Relaxed structures: Ge2SSe

In Ge2SSe, every Ge atom was replaced by Cd, Sn or Pb. Each began in the structure of Ge2SSe, and the atoms and the lattice relaxed within its symmetry.

Sn2SSe (R-3m), held on the lattice of Ge2SSe, relaxed in PBE (GPAW):
{"group": "R-3m", "cell": {"a": 3.919, "c": 19.183}, "sites": [["S", "3b", 0, 0, 0.5], ["Se", "3a", 0, 0, 0], ["Sn", "6c", 0, 0, 0.246]]}
